Computed properties of CaMgCu (P4/nmm)

The starting structure is a calculated one from the Alexandria database (agm003198939).

We optimised the atoms and lattice with plane-wave r2SCAN in our DFT code, keeping the symmetry. For comparison we relaxed it with PBEsol (our DFT code).

Computing times, on virtual CPUs of a shared AMD EPYC server
Method | k-points | One run
r2SCAN (our DFT code) | 8×8×5 | 39 s on 1 CPU
PBEsol (our DFT code) | 8×8×5 | 19 s on 1 CPU
r2SCAN+rVV10 (VASP) | 8×8×5 | not given
TM (VASP) | 8×8×5 | not given
HSE06 (our DFT code) | 7×7×4 | 36 s on 4 CPUs
One run is the wall time to compute the 6-atom cell from scratch, at fixed geometry with those k-points, plus any analysis of its bands, orbitals and charges, which differs between methods.

The plasma energy is the unscreened one, from the bands' slopes on the Fermi surface, which was sampled on a fine grid of its own, and not on the k-mesh. It is not the plasmon's energy, which is shifted by transitions between bands. Among metals that have been measured, Drude fits to optical data mostly come within 10% of such values for simple and noble metals. They are up to about 40% lower for transition metals and their compounds, and lower still for strongly correlated ones. The mean over directions is a root mean square. The resistivity is only the part that phonons cause in a perfect, ordered crystal, by the Boltzmann equation with harmonic phonons and no thermal expansion. In tests, half of 74 compounds measured 1.1 to 2 times r2SCAN's value, or 1.2 to 2.1 times PBEsol's, in part from their defects. A quarter measured more, carbides often several times as much, and a few about a third less than was computed. The mean over directions is the inverse of the mean conductivity, and is near a polycrystal's value.

The crystal is tetragonal (P4/nmm). Its primitive cell in fractional coordinates:
a, b, c = 4.239, 4.239, 7.699 Å; α, β, γ = 90°, 90°, 90°
Mg 0 0 0
Mg 0.5 0.5 0
Ca 0.5 0 0.352
Ca 0 0.5 0.648
Cu 0.5 0 0.7726
Cu 0 0.5 0.2274

At 0 K, r2SCAN finds no imaginary vibration in a supercell of 108 atoms.

Formation energy (eV/atom): r2SCAN gives −0.075, PBEsol gives −0.072
Volume per atom (Å³): r2SCAN gives 23.06, PBEsol gives 22.45
Resistivity from phonons at 300 K (mean over directions), in μΩ cm: r2SCAN gives 8.9, PBEsol gives 8.9
Drude plasma energy (mean over directions), in eV: r2SCAN gives 5.69, PBEsol gives 5.55

It has no band gap in r2SCAN. It has none in HSE06 either.